Relaxed structures: Ta5VRhSb

In Ta5VRhSb, every Rh atom was replaced by Co, Ir or Pt. Each began in the structure of Ta5VRhSb, and the atoms and the lattice relaxed within its symmetry.

Ta5VRhSb (Pmm2), spin-polarized, relaxed in r2SCAN:
{"group": "Pmm2", "cell": {"a": 5.157, "b": 5.215, "c": 5.132}, "sites": [["Rh", "1a", 0, 0, 0.0055], ["Sb", "1d", 0.5, 0.5, 0.4928], ["Ta", "1b", 0, 0.5, 0.7654], ["Ta", "2e", 0.2464, 0, 0.4961], ["Ta", "2h", 0.5, 0.2457, 0.9947], ["V", "1b", 0, 0.5, 0.2547]]}

Ta5VRhSb (Pmm2), spin-polarized, relaxed in PBEsol:
{"group": "Pmm2", "cell": {"a": 5.137, "b": 5.174, "c": 5.082}, "sites": [["Rh", "1a", 0, 0, 0.0041], ["Sb", "1d", 0.5, 0.5, 0.4926], ["Ta", "1b", 0, 0.5, 0.7638], ["Ta", "2e", 0.2461, 0, 0.4951], ["Ta", "2h", 0.5, 0.246, 0.9961], ["V", "1b", 0, 0.5, 0.257]]}

Ta5VRhSb (Pmm2), spin-polarized, relaxed in r2SCAN+rVV10:
{"group": "Pmm2", "cell": {"a": 5.143, "b": 5.197, "c": 5.116}, "sites": [["Rh", "1a", 0, 0, 0.0054], ["Sb", "1d", 0.5, 0.5, 0.4928], ["Ta", "1b", 0, 0.5, 0.765], ["Ta", "2e", 0.2463, 0, 0.4963], ["Ta", "2h", 0.5, 0.2458, 0.9949], ["V", "1b", 0, 0.5, 0.2546]]}

Ta5VRhSb (Pmm2), spin-polarized, relaxed in HSE06:
{"group": "Pmm2", "cell": {"a": 5.148, "b": 5.216, "c": 5.138}, "sites": [["Rh", "1a", 0, 0, 0.0058], ["Sb", "1d", 0.5, 0.5, 0.4927], ["Ta", "1b", 0, 0.5, 0.7663], ["Ta", "2e", 0.2464, 0, 0.4969], ["Ta", "2h", 0.5, 0.2455, 0.9929], ["V", "1b", 0, 0.5, 0.2556]]}

Ta5VCoSb (Pmm2), spin-polarized, relaxed in PBEsol:
{"group": "Pmm2", "cell": {"a": 5.093, "b": 5.146, "c": 5.04}, "sites": [["Co", "1a", 0, 0, 0.004], ["Sb", "1d", 0.5, 0.5, 0.4925], ["Ta", "1b", 0, 0.5, 0.7668], ["Ta", "2e", 0.2447, 0, 0.4951], ["Ta", "2h", 0.5, 0.2442, 0.9963], ["V", "1b", 0, 0.5, 0.2539]]}

Ta5VCoSb (Pmm2), spin-polarized, relaxed in r2SCAN+rVV10:
{"group": "Pmm2", "cell": {"a": 5.108, "b": 5.166, "c": 5.076}, "sites": [["Co", "1a", 0, 0, 0.0034], ["Sb", "1d", 0.5, 0.5, 0.4932], ["Ta", "1b", 0, 0.5, 0.7666], ["Ta", "2e", 0.245, 0, 0.4964], ["Ta", "2h", 0.5, 0.2445, 0.9961], ["V", "1b", 0, 0.5, 0.2517]]}

Ta5VCoSb (Pmm2), spin-polarized, relaxed in HSE06 (doubtful):
{"group": "Pmm2", "cell": {"a": 5.137, "b": 5.185, "c": 5.128}, "sites": [["Co", "1a", 0, 0, 0.0029], ["Sb", "1d", 0.5, 0.5, 0.4932], ["Ta", "1b", 0, 0.5, 0.7656], ["Ta", "2e", 0.2464, 0, 0.4982], ["Ta", "2h", 0.5, 0.246, 0.9941], ["V", "1b", 0, 0.5, 0.2537]]}

Ta5VIrSb (Pmm2), relaxed in PBEsol:
{"group": "Pmm2", "cell": {"a": 5.139, "b": 5.168, "c": 5.088}, "sites": [["Ir", "1a", 0, 0, 0.0034], ["Sb", "1d", 0.5, 0.5, 0.4932], ["Ta", "1b", 0, 0.5, 0.7638], ["Ta", "2e", 0.2455, 0, 0.4957], ["Ta", "2h", 0.5, 0.2456, 0.9968], ["V", "1b", 0, 0.5, 0.2547]]}

Ta5VIrSb (Pmm2), relaxed in r2SCAN+rVV10:
{"group": "Pmm2", "cell": {"a": 5.151, "b": 5.179, "c": 5.107}, "sites": [["Ir", "1a", 0, 0, 0.0035], ["Sb", "1d", 0.5, 0.5, 0.4936], ["Ta", "1b", 0, 0.5, 0.7633], ["Ta", "2e", 0.2455, 0, 0.4958], ["Ta", "2h", 0.5, 0.2457, 0.997], ["V", "1b", 0, 0.5, 0.254]]}

Ta5VIrSb (Pmm2), relaxed in HSE06:
{"group": "Pmm2", "cell": {"a": 5.16, "b": 5.187, "c": 5.115}, "sites": [["Ir", "1a", 0, 0, 0.0033], ["Sb", "1d", 0.5, 0.5, 0.4944], ["Ta", "1b", 0, 0.5, 0.763], ["Ta", "2e", 0.2455, 0, 0.4964], ["Ta", "2h", 0.5, 0.2459, 0.9976], ["V", "1b", 0, 0.5, 0.2514]]}

Ta5VPtSb (Pmm2), spin-polarized, relaxed in PBEsol:
{"group": "Pmm2", "cell": {"a": 5.152, "b": 5.176, "c": 5.101}, "sites": [["Pt", "1a", 0, 0, 0.0068], ["Sb", "1d", 0.5, 0.5, 0.4923], ["Ta", "1b", 0, 0.5, 0.762], ["Ta", "2e", 0.2468, 0, 0.4966], ["Ta", "2h", 0.5, 0.2469, 0.9952], ["V", "1b", 0, 0.5, 0.2554]]}

Ta5VPtSb (Pmm2), spin-polarized, relaxed in r2SCAN+rVV10:
{"group": "Pmm2", "cell": {"a": 5.162, "b": 5.196, "c": 5.132}, "sites": [["Pt", "1a", 0, 0, 0.0077], ["Sb", "1d", 0.5, 0.5, 0.4922], ["Ta", "1b", 0, 0.5, 0.7632], ["Ta", "2e", 0.2473, 0, 0.4983], ["Ta", "2h", 0.5, 0.2469, 0.9934], ["V", "1b", 0, 0.5, 0.2536]]}

Ta5VPtSb (Pmm2), spin-polarized, relaxed in HSE06:
{"group": "Pmm2", "cell": {"a": 5.171, "b": 5.212, "c": 5.154}, "sites": [["Pt", "1a", 0, 0, 0.0087], ["Sb", "1d", 0.5, 0.5, 0.4922], ["Ta", "1b", 0, 0.5, 0.7638], ["Ta", "2e", 0.2476, 0, 0.4996], ["Ta", "2h", 0.5, 0.247, 0.9913], ["V", "1b", 0, 0.5, 0.2534]]}
